Computed properties of Ta4WCr3N4 (Amm2)

Ta4WCr3N4 was modelled from Nb4WCr3N4 (Amm2; itself made from NbCrN by substitution) by replacing Nb by Ta.

We optimised the atoms and lattice with plane-wave r2SCAN in our DFT code, keeping the symmetry. For comparison we relaxed it with the hybrid HSE06 (our DFT code) and PBEsol (our DFT code).

Computing times, on virtual CPUs of a shared AMD EPYC server
Method | k-points | One run
r2SCAN (our DFT code) | 11×6×6 | 2.2 min on 1 CPU
r2SCAN (VASP) | 11×6×6 | not given
PBEsol (our DFT code) | 11×6×6 | 94 s on 1 CPU
TASK (VASP) | 11×6×6 | not given
r2SCAN (our DFT code, second run) | 11×6×6 | 2.7 min on 4 CPUs
HSE06 (our DFT code) | 10×6×6 | 3.3 min on 16 CPUs
PBEsol+DMFT (w2dynamics) | 12×6×6 | not given
One run is the wall time to compute the 12-atom cell from scratch, at fixed geometry with those k-points, plus any analysis of its bands, orbitals and charges, which differs between methods. DMFT's k-points and times are for primitive cells, which can have fewer atoms, and one run covers its bands and all the iterations of its loop.

The properties listed below are for a state with no moment on Cr. HSE06 tends to make a metal's bands too wide and its moments too large, so a GGA is often nearer to measurement. The density of states is a broadened average over interpolated bands, and can be 20% or more from the value at the Fermi level itself.

{"space_group": "Amm2 (No. 38)", "abc_angstrom": [3.021, 6.031, 14.985], "angles": [90, 90, 90], "sites": [["N", "2b", 0.5, 0, 0.9374], ["N", "4d", 0, 0.251, 0.0659], ["N", "2b", 0.5, 0, 0.4341], ["Cr", "4d", 0, 0.2425, 0.2038], ["Cr", "2b", 0.5, 0, 0.2939], ["Ta", "4d", 0, 0.2462, 0.4126], ["Ta", "2b", 0.5, 0, 0.5894], ["Ta", "2b", 0.5, 0, 0.0891], ["W", "2b", 0.5, 0, 0.7915]]}

At 0 K, PBEsol finds no imaginary vibration at the zone centre.

Formation energy (eV/atom): r2SCAN gives −0.815, HSE06 gives −0.609, PBEsol gives −0.880
Volume per atom (Å³): r2SCAN gives 11.38, HSE06 gives 11.25, PBEsol gives 11.21
Bulk modulus (GPa): PBEsol gives 329
Density of states within 0.4 eV of E_F (states/eV per atom): r2SCAN gives 0.31, HSE06 gives 0.24, PBEsol gives 0.34
Shear modulus (GPa): PBEsol gives 188

It has no band gap in r2SCAN, and the states at the Fermi level are mainly Cr d and Ta d. It has none in HSE06 either. The machine-learned potential MACE-MPA-0 disagrees on the shear modulus, giving 116 GPa. Dynamical mean-field theory (PBEsol+DMFT in w2dynamics; U = 5.7 eV and J = 0.7 eV on Cr d; a static U of 6 eV on N p) describes the paramagnet at 600 K. Such results depend on U and J, and some true Mott insulators stay metals. The paramagnet is a Fermi liquid. It has a mass enhancement of 1.1 and no large unscreened d moment.